Relaxed structures: SnSi7

The amount of Ga in SnSi7 was varied, by putting it in place of one Si atom (site 3 of 4) in cells of 32, 16 and 8 atoms. In each cell the atoms and the lattice relaxed.

Ga substituting for Si (site 3 of 4) in SnSi7 (P-4m2), 3.57% Ga, relaxed in r2SCAN (VASP):
{"group": "I-4m2", "cell": {"a": 7.866, "c": 22.537}, "sites": [["Ga", "2d", 0, 0.5, 0.75], ["Si", "2c", 0, 0.5, 0.25], ["Si", "4e", 0, 0, 0.2489], ["Si", "8i", 0, 0.248, 0.8102], ["Si", "8i", 0, 0.2484, 0.5733], ["Si", "8i", 0, 0.2497, 0.3091], ["Si", "8i", 0, 0.2531, 0.0711], ["Si", "16j", 0.2476, 0.2502, 0.1307], ["Sn", "2a", 0, 0, 0], ["Sn", "2b", 0, 0, 0.5], ["Sn", "4f", 0, 0.5, 0.502]]}

Ga substituting for Si (site 3 of 4) in SnSi7 (P-4m2), 3.57% Ga, relaxed in PBEsol (VASP):
{"group": "I-4m2", "cell": {"a": 7.856, "c": 22.487}, "sites": [["Ga", "2d", 0, 0.5, 0.75], ["Si", "2c", 0, 0.5, 0.25], ["Si", "4e", 0, 0, 0.2489], ["Si", "8i", 0, 0.2481, 0.5734], ["Si", "8i", 0, 0.2484, 0.8102], ["Si", "8i", 0, 0.2496, 0.3091], ["Si", "8i", 0, 0.2535, 0.071], ["Si", "16j", 0.2474, 0.2502, 0.1307], ["Sn", "2a", 0, 0, 0], ["Sn", "2b", 0, 0, 0.5], ["Sn", "4f", 0, 0.5, 0.5023]]}

Ga substituting for Si (site 3 of 4) in SnSi7 (P-4m2), 3.57% Ga, relaxed in LDA (GPAW):
{"group": "I-4m2", "cell": {"a": 7.811, "c": 22.348}, "sites": [["Ga", "2d", 0, 0.5, 0.75], ["Si", "2c", 0, 0.5, 0.25], ["Si", "4e", 0, 0, 0.2489], ["Si", "8i", 0, 0.2474, 0.8106], ["Si", "8i", 0, 0.248, 0.5731], ["Si", "8i", 0, 0.2497, 0.3092], ["Si", "8i", 0, 0.2537, 0.0706], ["Si", "16j", 0.2472, 0.2505, 0.1305], ["Sn", "2a", 0, 0, 0], ["Sn", "2b", 0, 0, 0.5], ["Sn", "4f", 0, 0.5, 0.5025]]}

Ga substituting for Si (site 3 of 4) in SnSi7 (P-4m2), 7.14% Ga, relaxed in r2SCAN (VASP):
{"group": "I-42m", "cell": {"a": 5.578, "c": 22.502}, "sites": [["Ga", "2a", 0, 0, 0], ["Si", "2b", 0, 0, 0.5], ["Si", "8h", 0, 0.5, 0.1192], ["Si", "8i", 0.2465, 0.2465, 0.8224], ["Si", "8i", 0.2471, 0.2471, 0.5596], ["Sn", "4e", 0, 0, 0.2515]]}

Ga substituting for Si (site 3 of 4) in SnSi7 (P-4m2), 7.14% Ga, relaxed in PBEsol (VASP):
{"group": "I-42m", "cell": {"a": 5.569, "c": 22.457}, "sites": [["Ga", "2a", 0, 0, 0], ["Si", "2b", 0, 0, 0.5], ["Si", "8h", 0, 0.5, 0.1191], ["Si", "8i", 0.2459, 0.2459, 0.8224], ["Si", "8i", 0.2473, 0.2473, 0.5595], ["Sn", "4e", 0, 0, 0.2518]]}

Ga substituting for Si (site 3 of 4) in SnSi7 (P-4m2), 7.14% Ga, relaxed in LDA (GPAW):
{"group": "I-42m", "cell": {"a": 5.538, "c": 22.329}, "sites": [["Ga", "2a", 0, 0, 0], ["Si", "2b", 0, 0, 0.5], ["Si", "8h", 0, 0.5, 0.1194], ["Si", "8i", 0.2457, 0.2457, 0.822], ["Si", "8i", 0.2464, 0.2464, 0.5599], ["Sn", "4e", 0, 0, 0.2519]]}

Ga substituting for Si (site 3 of 4) in SnSi7 (P-4m2), 14.3% Ga, relaxed in r2SCAN (VASP) (doubtful):
8
Lattice="3.92 0 0 0 3.92 0 0 0 11.5239" pbc="T T T"
Sn 1.96 1.96 0
Si 1.96 0 1.639
Si 0 0 2.971
Si 0 1.96 4.309
Ga 1.96 1.96 5.762
Si 1.96 0 7.215
Si 0 0 8.553
Si 0 1.96 9.885

Ga substituting for Si (site 3 of 4) in SnSi7 (P-4m2), 14.3% Ga, relaxed in PBEsol (VASP):
8
Lattice="3.9099 0 0 0 3.9099 0 0 0 11.5089" pbc="T T T"
Sn 1.955 1.955 0
Si 1.955 0 1.639
Si 0 0 2.97
Si 0 1.955 4.309
Ga 1.955 1.955 5.754
Si 1.955 0 7.2
Si 0 0 8.539
Si 0 1.955 9.87

Ga substituting for Si (site 3 of 4) in SnSi7 (P-4m2), 14.3% Ga, relaxed in LDA (GPAW):
8
Lattice="3.8908 0 0 0 3.8908 0 0 0 11.443" pbc="T T T"
Sn 1.945 1.945 0
Si 1.945 0 1.619
Si 0 0 2.945
Si 0 1.945 4.272
Ga 1.945 1.945 5.721
Si 1.945 0 7.171
Si 0 0 8.498
Si 0 1.945 9.823

Ga substituting for Si (site 3 of 4) in SnSi7 (P-4m2), 14.3% Ga, relaxed in SCAN (GPAW):
8
Lattice="3.9177 0 0 0 3.9177 0 0 0 11.5211" pbc="T T T"
Sn 1.959 1.959 0
Si 1.959 0 1.632
Si 0 0 2.962
Si 0 1.959 4.293
Ga 1.959 1.959 5.761
Si 1.959 0 7.228
Si 0 0 8.559
Si 0 1.959 9.889
